Relaxed structures: Ta2Mo2O11

Hydrostatic pressure was applied to Ta2Mo2O11. The atoms and the lattice relaxed at each pressure.

Ta2Mo2O11 (R-3m), at 2 GPa, relaxed in PBE+D3(BJ):
{"group": "R-3m", "cell": {"a": 5.666, "c": 24.123}, "sites": [["Mo", "6c", 0, 0, 0.1189], ["O", "6c", 0, 0, 0.1897], ["O", "9e", 0, 0.5, 0], ["O", "18h", 0.011, 0.5055, 0.2388], ["Ta", "6c", 0, 0, 0.3743]]}

Ta2Mo2O11 (R-3m), at 4 GPa, relaxed in PBE+D3(BJ):
{"group": "R-3m", "cell": {"a": 5.678, "c": 22.814}, "sites": [["Mo", "6c", 0, 0, 0.1234], ["O", "6c", 0, 0, 0.1982], ["O", "9e", 0, 0.5, 0], ["O", "18h", 0.0118, 0.5059, 0.2344], ["Ta", "6c", 0, 0, 0.376]]}

Ta2Mo2O11 (R-3m), at 8 GPa, relaxed in PBE+D3(BJ):
{"group": "R-3m", "cell": {"a": 5.692, "c": 21.124}, "sites": [["Mo", "6c", 0, 0, 0.1301], ["O", "6c", 0, 0, 0.2105], ["O", "9e", 0, 0.5, 0], ["O", "18h", 0.012, 0.506, 0.2283], ["Ta", "6c", 0, 0, 0.3782]]}
